Relaxed structures: Sb4S3Te3

In a sheet of Sb4S3Te3, one S atom in 6 (5-fold site) was replaced by N, Cl or Br. All runs used one cell of 20 atoms, in which the atoms and the in-plane lattice relaxed.

N substituting for S (5-fold site) in a sheet of Sb4S3Te3, 1 in 6, spin-polarized, relaxed in PBE (VASP):
20
Lattice="8.0055 0 0 -4.0027 7.6582 0 0 0 20.1737" pbc="T T F"
S -2.001 5.948 6.392
S 2.001 6.053 6.534
S -0.011 2.79 6.58
S 4.014 2.79 6.58
Sb -0.004 5.057 7.741
Sb 4.006 5.057 7.741
Sb 2.001 1.768 7.815
Sb 6.004 1.654 8.408
S 2.001 3.541 9.594
Te -3.926 7.593 9.902
Te -0.076 7.593 9.902
N 6.004 3 10.005
Sb -0.227 2.599 11.303
Sb 4.23 2.599 11.303
Sb 2.001 6.515 11.961
Sb -2.001 6.729 12.238
Te 6.004 1.354 13.41
Te 2.001 1.603 13.424
Te -0.016 4.998 13.507
Te 4.019 4.998 13.507

Cl substituting for S (5-fold site) in a sheet of Sb4S3Te3, 1 in 6, spin-polarized, relaxed in PBE (VASP):
20
Lattice="8.4696 0 0 -4.2348 7.4006 0 0 0 20.1737" pbc="T T F"
S -2.117 5.651 6.398
S 0.196 2.684 6.504
S 4.039 2.684 6.504
S 2.117 6.132 6.685
Sb -0.126 4.838 7.713
Sb 4.361 4.838 7.713
Sb 2.117 1.751 7.909
Sb 6.352 0.874 8
S 2.117 3.511 9.749
Cl 6.352 3.651 9.783
Te 0.031 0.01 9.871
Te 4.204 0.01 9.871
Sb 0.05 2.516 11.578
Sb 4.185 2.516 11.578
Sb 2.117 6.256 11.874
Sb -2.117 6.096 12.107
Te 6.352 1.342 13.367
Te 2.117 1.351 13.355
Te 0.054 4.948 13.643
Te 4.181 4.948 13.643

Br substituting for S (5-fold site) in a sheet of Sb4S3Te3, 1 in 6, spin-polarized, relaxed in PBE (VASP):
20
Lattice="8.4928 0 0 -4.2464 7.4506 0 0 0 20.1737" pbc="T T F"
S -2.123 5.677 6.327
S 0.21 2.718 6.506
S 4.037 2.718 6.506
S 2.123 6.211 6.636
Sb -0.121 4.904 7.645
Sb 4.368 4.904 7.645
Sb 2.123 1.803 7.928
Sb 6.37 0.863 8.007
S 2.123 3.539 9.78
Br -2.123 3.724 9.812
Te 0.036 0.002 9.869
Te 4.211 0.002 9.869
Sb 0.075 2.495 11.629
Sb 4.172 2.495 11.629
Sb 2.123 6.293 11.857
Sb -2.123 6.139 12.137
Te 2.123 1.322 13.428
Te 6.37 1.317 13.379
Te 0.066 4.964 13.63
Te 4.18 4.964 13.63
